Relaxed structures: Nb3TiN4

Biaxial strain was applied to Nb3TiN4 in the (0001) plane. Positive strain is tensile. The atoms and the rest of the lattice relaxed, so that the only stress is the imposed one.

Nb3TiN4 (P-6m2), -1% biaxial strain in the (0001) plane, relaxed in PBE (VASP):
{"group": "P-6m2", "cell": {"a": 2.919, "c": 11.368}, "sites": [["N", "2h", "1/3", "2/3", 0.1267], ["N", "2h", "1/3", "2/3", 0.3788], ["Nb", "1e", "2/3", "1/3", 0], ["Nb", "2i", "2/3", "1/3", 0.2547], ["Ti", "1f", "2/3", "1/3", 0.5]]}

Nb3TiN4 (P-6m2), -2% biaxial strain in the (0001) plane, relaxed in PBE (VASP):
{"group": "P-6m2", "cell": {"a": 2.889, "c": 11.407}, "sites": [["N", "2h", "1/3", "2/3", 0.1268], ["N", "2h", "1/3", "2/3", 0.3792], ["Nb", "1e", "2/3", "1/3", 0], ["Nb", "2i", "2/3", "1/3", 0.2548], ["Ti", "1f", "2/3", "1/3", 0.5]]}

Nb3TiN4 (P-6m2), -3% biaxial strain in the (0001) plane, relaxed in PBE (VASP):
{"group": "P-6m2", "cell": {"a": 2.86, "c": 11.449}, "sites": [["N", "2h", "1/3", "2/3", 0.1269], ["N", "2h", "1/3", "2/3", 0.3796], ["Nb", "1e", "2/3", "1/3", 0], ["Nb", "2i", "2/3", "1/3", 0.2549], ["Ti", "1f", "2/3", "1/3", 0.5]]}

Nb3TiN4 (P-6m2), -3% biaxial strain in the (0001) plane, other dimensions held, relaxed in PBE (VASP):
{"group": "P-6m2", "cell": {"a": 2.86, "c": 11.332}, "sites": [["N", "2h", "1/3", "2/3", 0.1269], ["N", "2h", "1/3", "2/3", 0.3797], ["Nb", "1e", "2/3", "1/3", 0], ["Nb", "2i", "2/3", "1/3", 0.2549], ["Ti", "1f", "2/3", "1/3", 0.5]]}
